Computed properties of SnGe2Br6 (C2/m)

SnGe2Br6 was modelled from PbGe2Br6 (C2/m) by replacing Pb by Sn.

The geometry is from r2SCAN+rVV10 (our DFT code, 500 eV cutoff) under symmetry constraints. Single-point runs followed with G0W0@HSE06 (VASP). Values from rVV10 (our DFT code) follow a separate relaxation.

Computing times, on virtual CPUs of a shared AMD EPYC server
Method | k-points | One run
r2SCAN+rVV10 (our DFT code) | 6×3×6 | 59 s on 1 CPU
r2SCAN+rVV10 (VASP) | 6×3×6 | not given
rVV10 (our DFT code) | 6×3×6 | 44 s on 1 CPU
rSCAN (VASP) | 6×3×6 | not given
HSE06 (our DFT code) | 4×2×4 | 40 s on 2 CPUs
DD-RSH-CAM (our DFT code) | 4×2×4 | 64 s on 2 CPUs
G0W0@HSE06 (VASP) | 3×2×3 | not given
evGW0@r2SCAN (VASP) | 3×2×3 | not given
One run is the wall time to compute the 9-atom cell from scratch, at fixed geometry with those k-points, plus any analysis of its bands, orbitals and charges, which differs between methods. One run of DD-RSH-CAM (our DFT code) leaves out the run for its permittivity.

The G0W0@HSE06 k-mesh misses a band edge, which was reached by a step of 0.13 eV along the r2SCAN+rVV10 bands. The formation energy's elemental references include the Br2 molecule.

data_SnGe2Br6
_symmetry_space_group_name_H-M 'C2/m'
_symmetry_Int_Tables_number 12
_cell_length_a 17.268
_cell_length_b 4.078
_cell_length_c 8.013
_cell_angle_alpha 90
_cell_angle_beta 100.29
_cell_angle_gamma 90
loop_
_atom_site_label
_atom_site_fract_x
_atom_site_fract_y
_atom_site_fract_z
Ge1 0.3305 0 0.6599
Br1 0.1759 0 0.1001
Br2 0.1681 0 0.5866
Br3 0.501 0 0.2685
Sn1 0 0 0

Property | Method and value
Band gap (eV) | r2SCAN+rVV10 gives 2.09, G0W0@HSE06 gives 3.21, rVV10 gives 1.76
Formation energy (eV/atom) | r2SCAN+rVV10 gives −0.827, rVV10 gives −0.933
Volume per atom (Å³) | r2SCAN+rVV10 gives 30.84, rVV10 gives 31.63
Bulk modulus (GPa) | rVV10 gives 20
Harmonic-mean electron mass (m_e) | r2SCAN+rVV10 gives 0.404, rVV10 gives 0.374

In r2SCAN+rVV10 the gap is indirect; the valence edge is mainly Br p and Sn s; the conduction edge is mainly Ge p and Sn p. The self-consistent evGW0@r2SCAN in the program VASP gives a band gap of 3.17 eV.

At 0 K, r2SCAN+rVV10 finds it unstable, with imaginary vibration at the zone centre (down to 41i cm⁻¹), though rVV10 finds no imaginary vibration at the zone centre.